Crystal record: LaMnPb2 (I4/mmm)

LaMnPb2 was modelled from SrMnPb2 (I4/mmm; itself made from SrMnBi2 by substitution) by replacing Sr by La.

How was it computed?
PBE: plane-wave DFT (VASP), gave the structure
PET-OMat-S: machine-learned potential, relaxed for itself
SCAN: meta-GGA DFT (VASP), at the PBE geometry

Computing times, on virtual CPUs of a shared server
Method | k-points | One run
PBE (VASP) | 8×8×8 | 2.7 min on 16 CPUs
SCAN (VASP) | 8×8×8 | 28 min on 6 CPUs
PET-OMat-S | n/a | under 1 s on 1 CPU
One run is the wall time to compute the 8-atom cell from scratch, at fixed geometry with those k-points, plus any analysis of its bands, orbitals and charges, which differs between methods.

The density of states is a broadened average over interpolated bands, and can be 20% or more from the value at the Fermi level itself. The formation energy's elemental references include antiferromagnetic fcc Mn. Bulk LaMnPb2 was computed with parallel spins. At its relaxed geometry under PBE, one antiparallel start ends about 115 meV per magnetic atom lower, so the moment, gap and stability given are not the ground state's.

What does the calculation predict?
Formation energy (eV/atom): PBE gives −0.180, PET-OMat-S gives −0.204
Spin moment per atom (μB): PBE gives 0.97, SCAN gives 1.08
Volume per atom (Å³): PBE gives 27.77, PET-OMat-S gives 27.74
Bulk modulus (GPa): PET-OMat-S gives 47
Density of states at E_F (states/eV per atom): PBE gives 0.80, SCAN gives 0.53

It has no band gap in PBE, and the states at the Fermi level are mainly Mn d and Pb p.

What is known of its stability?
At 0 K, PET-OMat-S finds no imaginary vibration in a supercell of 32 atoms.

Where are the atoms?
Tetragonal, I4/mmm (No. 139), with a = 4.701 Å, c = 20.104 Å
Mn 4d (0, 1/2, 1/4)
La 4e (0, 0, 0.1244)
Pb 4c (0, 1/2, 0), 4e (0, 0, 0.3303)